Relaxed structures: WSeTe

Sheets with different numbers of (010) layers were taken from layered WSeTe, stacked as in the bulk. Indices refer to the conventional cell of the ordered crystal (Imm2). On the hexagonal axes of the simpler crystal in which Se and Te aren't told apart, (010) is of the type {0001}. Each sheet stands free in vacuum, and its atoms and in-plane lattice relaxed.

WSeTe (Imm2), relaxed in rev-vdW-DF2 (Quantum ESPRESSO):
{"group": "Imm2", "cell": {"a": 3.425, "b": 27.737, "c": 5.915}, "sites": [["Se", "4d", 0, 0.1917, 0.3502], ["Se", "4d", 0, 0.4396, 0.6517], ["Te", "4d", 0, 0.0663, 0.6471], ["Te", "4d", 0, 0.3185, 0.3511], ["W", "2a", 0, 0, 0.3037], ["W", "2b", 0, 0.5, 0.3287], ["W", "4d", 0, 0.2499, 0.6837]]}

A sheet of WSeTe (Imm2), 1 layer, relaxed in rev-vdW-DF2 (Quantum ESPRESSO):
6
Lattice="5.9157 0 0 0 3.4242 0 0 0 16.6747" pbc="T T F"
Te 5.037 1.712 6.492
Se 2.062 0 6.672
W 3.977 0 8.337
W 1.149 1.712 8.337
Se 2.062 0 10.003
Te 5.037 1.712 10.183

A sheet of WSeTe (Imm2), 2 layers, relaxed in rev-vdW-DF2 (Quantum ESPRESSO):
12
Lattice="5.9093 0 0 0 3.4226 0 0 0 23.6586" pbc="T T F"
Te 5.032 1.711 6.472
Se 2.064 0 6.648
W 3.972 0 8.32
W 1.154 1.711 8.313
Se 2.057 0 9.989
Te 5.041 1.711 10.162
Te 3.836 0 13.388
Se 0.884 1.711 13.669
W 1.866 0 15.289
W 4.828 1.711 15.286
Se 3.837 0 16.896
Te 0.886 1.711 17.192
